Crystal record: Cu2HgPbS3Se (Cm)

This crystal was derived from Cu2HgSnS3Se (Cm) by replacing Sn by Pb.

Structure relaxed by r2SCAN in the program VASP. Relaxed separately: PBEsol (VASP), the machine-learned potential PET-OMAD-S and vdW-DF2 (VASP).

Computing times, on virtual CPUs of a shared Intel Xeon server
Method | k-points | One run
r2SCAN (VASP) | 7×7×7 | not given
r2SCAN (GPAW) | 7×7×7 | 4.3 min on 8 CPUs
PBEsol (VASP) | 7×7×7 | not given
vdW-DF2 (VASP) | 7×7×7 | not given
TPSS (VASP) | 7×7×7 | not given
HSE06 (VASP) | 6×6×6 | not given
PET-OMAD-S | n/a | under 1 s on 1 CPU
One run is the wall time to compute the 8-atom cell from scratch, at fixed geometry with those k-points, plus any analysis of its bands, orbitals and charges, which differs between methods. HSE06 (VASP) takes its exact exchange from every second k-point along each axis.

The formation energy's elemental references include the S8 molecule. vdW-DF2 is the second nonlocal van der Waals functional, made for molecules. The density of states is a broadened average over interpolated bands, and can be 20% or more from the value at the Fermi level itself.

The crystal is monoclinic (Cm). Its primitive cell in extended XYZ format, in Å:
8
Lattice="4.0179 -4.037 -0.0121 4.0179 4.037 -0.0121 -3.9953 0 5.687" pbc="T T T"
S 3.993 0 4.419
S 2.012 2.005 1.097
S 2.012 -2.005 1.097
Cu 0.021 -2.125 5.667
Cu 0.021 2.125 5.667
Se 0.038 0 4.465
Pb 5.984 0 2.735
Hg 2.043 0 2.718

Property | Method and value
Formation energy (eV/atom) | r2SCAN gives −0.288, PBEsol gives −0.217, PET-OMAD-S gives −0.220, vdW-DF2 gives −0.278
Volume per atom (Å³) | r2SCAN gives 23.01, PBEsol gives 22.47, PET-OMAD-S gives 22.37, vdW-DF2 gives 26.24
Bulk modulus (GPa) | PET-OMAD-S gives 63
Density of states at E_F (states/eV per atom) | r2SCAN gives 0.24, PBEsol gives 0.28, vdW-DF2 gives 0.53

It has no band gap in r2SCAN, and the states at the Fermi level are mainly Cu d and S p.

At 0 K, PET-OMAD-S finds no imaginary vibration in a supercell of 64 atoms.